Relaxed structures: Pb4SnS4Te

One point defect at a time was put into Pb4SnS4Te: S vacancy (site 4 of 4); O interstitial. The perfect cell has 30 atoms. Its lattice was held, and the atoms relaxed.

Pb4SnS4Te (Cm), relaxed in PBEsol (VASP):
{"group": "Cm", "cell": {"a": 7.321, "b": 4.227, "c": 17.403, "beta": 98.06}, "sites": [["Pb", "2a", 0.0042, 0, 0.0129], ["Pb", "2a", 0.1984, 0, 0.5953], ["Pb", "2a", 0.3003, 0.5, 0.4012], ["Pb", "2a", 0.4026, 0, 0.2069], ["S", "2a", 0.1012, 0, 0.3043], ["S", "2a", 0.2028, 0.5, 0.1097], ["S", "2a", 0.398, 0.5, 0.6937], ["S", "2a", 0.4997, 0, 0.499], ["Sn", "2a", 0.0946, 0.5, 0.7826], ["Te", "2a", 0.2982, 0, 0.8944]]}

A neutral S vacancy (site 4 of 4) in Pb4SnS4Te (Cm), 30-atom cell, relaxed in PBEsol (VASP):
29
Lattice="-6.3404 -3.6606 0 0 7.3213 0 2.1135 -1.2202 -17.2308" pbc="T T T"
Te -4.229 -0.005 -15.32
Te -0.008 0.004 -15.294
Te -2.111 3.665 -15.32
Sn -4.224 -2.414 -13.423
Sn -2.092 1.208 -13.408
Sn -0.021 4.866 -13.423
S -2.101 -1.203 -11.936
S -0.009 2.421 -11.936
Pb 0.133 -0.077 -10.369
Pb -4.226 0.126 -10.341
Pb -2.222 3.597 -10.341
S -4.23 -2.419 -8.638
S -2.092 1.208 -8.648
S -0.02 4.873 -8.638
Pb -2.111 -1.213 -6.975
Pb -4.228 2.441 -6.983
Pb -0.005 2.434 -6.975
S -4.23 0.002 -5.23
S 0.002 -0.001 -5.249
S -2.117 3.662 -5.23
Pb -4.227 -2.433 -3.593
Pb -2.115 1.221 -3.604
Pb -0.006 4.878 -3.593
S -2.118 -1.227 -1.843
S -4.231 2.443 -1.83
S 0.004 2.448 -1.843
Pb -4.229 0 -0.241
Pb 0.002 -0.001 -0.188
Pb -2.115 3.662 -0.241

A neutral O interstitial in Pb4SnS4Te (Cm), 30-atom cell, relaxed in PBEsol (VASP):
31
Lattice="-6.3404 -3.6606 0 0 7.3213 0 2.1135 -1.2202 -17.2308" pbc="T T T"
O 0.004 -0.074 -16.961
Te -4.233 -0.055 -15.395
Te -2.124 3.6 -15.395
Te -0.017 -0.049 -14.933
Sn -4.073 -2.406 -13.444
Sn -2.29 1.259 -13.437
Sn -0.007 4.641 -13.445
S -4.252 2.392 -11.856
S -2.105 -1.266 -11.849
S -0.01 2.361 -11.848
Pb -4.235 -0.063 -10.227
Pb -0.005 -0.059 -10.241
Pb -2.116 3.603 -10.227
S -4.234 -2.502 -8.553
S -0.005 4.821 -8.553
S -2.119 1.159 -8.549
Pb -2.121 -1.28 -6.945
Pb -4.234 2.38 -6.945
Pb -0.008 2.379 -6.944
S -4.213 -0.055 -5.259
S -0.019 -0.055 -5.252
S -2.116 3.578 -5.259
Pb -4.235 -2.501 -3.662
Pb -0.01 4.819 -3.662
Pb -2.12 1.157 -3.636
S -2.114 -1.326 -1.964
S -4.26 2.394 -1.967
S 0.031 2.394 -1.966
Pb -4.162 -0.02 -0.358
Pb -0.067 -0.028 -0.353
Pb -2.122 3.512 -0.357
